Relaxed structures: PtSe2

In PtSe2, one Pt atom in 9 was replaced by V, Sb or Bi. All runs used one cell of 27 atoms, in which the atoms and the lattice relaxed.

V substituting for Pt in PtSe2 (P-3m1), 1 in 9, spin-polarized, relaxed in r2SCAN+D3(BJ):
{"group": "R-3m", "cell": {"a": 11.167, "c": 15.708}, "sites": [["Pt", "6c", 0, 0, 0.3317], ["Pt", "18f", 0, 0.3332, 0], ["Se", "18h", 0.1105, 0.5553, 0.9164], ["Se", "18h", 0.1106, 0.5553, 0.5826], ["Se", "18h", 0.111, 0.2221, 0.5851], ["V", "3a", 0, 0, 0]]}

V substituting for Pt in PtSe2 (P-3m1), 1 in 9, spin-polarized, relaxed in rVV10:
{"group": "R-3m", "cell": {"a": 11.411, "c": 15.719}, "sites": [["Pt", "6c", 0, 0, 0.332], ["Pt", "18f", 0, 0.3328, 0], ["Se", "18h", 0.1098, 0.2195, 0.9143], ["Se", "18h", 0.1106, 0.5553, 0.9147], ["Se", "18h", 0.1111, 0.5555, 0.2498], ["V", "3a", 0, 0, 0]]}

V substituting for Pt in PtSe2 (P-3m1), 1 in 9, spin-polarized, relaxed in HSE06+D3(BJ):
{"group": "R-3m", "cell": {"a": 11.107, "c": 14.692}, "sites": [["Pt", "6c", 0, 0, 0.3323], ["Pt", "18f", 0, 0.3331, 0], ["Se", "18h", 0.1108, 0.5554, 0.5788], ["Se", "18h", 0.1109, 0.5554, 0.9124], ["Se", "18h", 0.1109, 0.5555, 0.2475], ["V", "3a", 0, 0, 0]]}

Sb substituting for Pt in PtSe2 (P-3m1), 1 in 9, relaxed in rVV10:
{"group": "R-3m", "cell": {"a": 11.512, "c": 15.79}, "sites": [["Pt", "6c", 0, 0, 0.3328], ["Pt", "18f", 0, 0.335, 0], ["Sb", "3a", 0, 0, 0], ["Se", "18h", 0.097, 0.5485, 0.5764], ["Se", "18h", 0.1105, 0.221, 0.5827], ["Se", "18h", 0.1108, 0.5554, 0.9158]]}

Sb substituting for Pt in PtSe2 (P-3m1), 1 in 9, relaxed in HSE06+D3(BJ) (doubtful: it relaxed to a cell whose proportions differ from the given one's by over 8%):
{"group": "R-3m", "cell": {"a": 11.152, "c": 14.812}, "sites": [["Pt", "6c", 0, 0, 0.3324], ["Pt", "18f", 0, 0.3342, 0], ["Sb", "3a", 0, 0, 0], ["Se", "18h", 0.1001, 0.55, 0.5736], ["Se", "18h", 0.1102, 0.5551, 0.9133], ["Se", "18h", 0.1106, 0.2212, 0.5806]]}

Bi substituting for Pt in PtSe2 (P-3m1), 1 in 9, relaxed in rVV10 (doubtful: it relaxed to a cell whose proportions differ from the given one's by over 8%):
{"group": "R-3m", "cell": {"a": 11.563, "c": 15.865}, "sites": [["Bi", "3a", 0, 0, 0], ["Pt", "6c", 0, 0, 0.3323], ["Pt", "18f", 0, 0.3366, 0], ["Se", "18h", 0.0898, 0.5449, 0.5756], ["Se", "18h", 0.1102, 0.2204, 0.5838], ["Se", "18h", 0.111, 0.222, 0.2491]]}

Bi substituting for Pt in PtSe2 (P-3m1), 1 in 9, relaxed in HSE06+D3(BJ) (doubtful: it relaxed to a cell whose proportions differ from the given one's by over 8%):
{"group": "R-3m", "cell": {"a": 11.205, "c": 14.907}, "sites": [["Bi", "3a", 0, 0, 0], ["Pt", "6c", 0, 0, 0.3316], ["Pt", "18f", 0, 0.336, 0], ["Se", "18h", 0.0926, 0.5463, 0.573], ["Se", "18h", 0.1102, 0.2204, 0.5822], ["Se", "18h", 0.1109, 0.5554, 0.9131]]}
